Relaxed structures: Al5PAs4

In Al5PAs4, a fraction x of the As atoms was replaced by Sb. Every composition used one cell of 10 atoms with 4 of these sites, and the atoms and the lattice relaxed.

Al5PAs4 (Imm2), relaxed in WC (SIESTA):
{"group": "Imm2", "cell": {"a": 4.005, "b": 20.012, "c": 5.655}, "sites": [["Al", "2a", 0, 0, 0.0129], ["Al", "4d", 0, 0.2001, 0.9969], ["Al", "4d", 0, 0.4033, 0.9967], ["As", "4d", 0, 0.0985, 0.7504], ["As", "4d", 0, 0.3015, 0.7498], ["P", "2b", 0, 0.5, 0.7494]]}

Al5PSbAs3 (Cm), relaxed in PBEsol (VASP):
{"group": "Cm", "cell": {"a": 21.096, "b": 4.056, "c": 5.716, "beta": 105.72}, "sites": [["Al", "2a", 0.0967, 0.5, 0.5935], ["Al", "2a", 0.1927, 0, 0.1888], ["Al", "2a", 0.2999, 0.5, 0.8341], ["Al", "2a", 0.4107, 0, 0.406], ["Al", "2a", 0.5, 0.5, 0.9799], ["As", "2a", 0.095, 0, 0.3443], ["As", "2a", 0.195, 0.5, 0.9459], ["As", "2a", 0.4051, 0.5, 0.1547], ["P", "2a", 0.0032, 0.5, 0.7529], ["Sb", "2a", 0.3016, 0, 0.5498]]}

Al5PSbAs3 (Cm), relaxed in WC (SIESTA):
{"group": "Cm", "cell": {"a": 21.169, "b": 4.071, "c": 5.736, "beta": 105.72}, "sites": [["Al", "2a", 0.0967, 0.5, 0.5937], ["Al", "2a", 0.1929, 0, 0.1892], ["Al", "2a", 0.2999, 0.5, 0.833], ["Al", "2a", 0.4105, 0, 0.406], ["Al", "2a", 0.5, 0.5, 0.9803], ["As", "2a", 0.0952, 0, 0.3445], ["As", "2a", 0.195, 0.5, 0.946], ["As", "2a", 0.405, 0.5, 0.1547], ["P", "2a", 0.0032, 0.5, 0.7528], ["Sb", "2a", 0.3016, 0, 0.5499]]}

Al5PSb2As2 (Cm), relaxed in PBEsol (VASP):
{"group": "Cm", "cell": {"a": 21.415, "b": 4.123, "c": 5.822, "beta": 105.76}, "sites": [["Al", "2a", 0.0072, 0, 0.9789], ["Al", "2a", 0.0893, 0.5, 0.5766], ["Al", "2a", 0.2003, 0, 0.2265], ["Al", "2a", 0.2998, 0.5, 0.7886], ["Al", "2a", 0.4035, 0, 0.4305], ["As", "2a", 0.0979, 0, 0.3467], ["As", "2a", 0.3016, 0, 0.5544], ["P", "2a", 0.0007, 0.5, 0.751], ["Sb", "2a", 0.195, 0.5, 0.9437], ["Sb", "2a", 0.4048, 0.5, 0.1533]]}

Al5PSb2As2 (Cm), relaxed in WC (SIESTA):
{"group": "Cm", "cell": {"a": 21.484, "b": 4.137, "c": 5.841, "beta": 105.76}, "sites": [["Al", "2a", 0.007, 0, 0.9793], ["Al", "2a", 0.0895, 0.5, 0.5774], ["Al", "2a", 0.2003, 0, 0.2255], ["Al", "2a", 0.2998, 0.5, 0.7891], ["Al", "2a", 0.4034, 0, 0.4295], ["As", "2a", 0.0979, 0, 0.3469], ["As", "2a", 0.3016, 0, 0.5543], ["P", "2a", 0.0007, 0.5, 0.7509], ["Sb", "2a", 0.1951, 0.5, 0.9438], ["Sb", "2a", 0.4047, 0.5, 0.1532]]}

Al5PSb3As (Cm), relaxed in WC (SIESTA):
{"group": "Cm", "cell": {"a": 21.82, "b": 4.205, "c": 5.935, "beta": 105.78}, "sites": [["Al", "2a", 0.0965, 0.5, 0.6154], ["Al", "2a", 0.2004, 0, 0.1828], ["Al", "2a", 0.2921, 0.5, 0.808], ["Al", "2a", 0.4112, 0, 0.4271], ["Al", "2a", 0.4998, 0.5, 0.9665], ["As", "2a", 0.1951, 0.5, 0.9476], ["P", "2a", 0.0032, 0.5, 0.7559], ["Sb", "2a", 0.0985, 0, 0.347], ["Sb", "2a", 0.302, 0, 0.5506], ["Sb", "2a", 0.4012, 0.5, 0.149]]}

Al5PSb4 (Imm2), relaxed in WC (SIESTA):
{"group": "Imm2", "cell": {"a": 4.274, "b": 21.382, "c": 6.019}, "sites": [["Al", "2a", 0, 0, 0.9608], ["Al", "4d", 0, 0.2006, 0.0101], ["Al", "4d", 0, 0.4107, 0.0104], ["P", "2b", 0, 0.5, 0.2514], ["Sb", "4d", 0, 0.0953, 0.2481], ["Sb", "4d", 0, 0.3051, 0.2503]]}
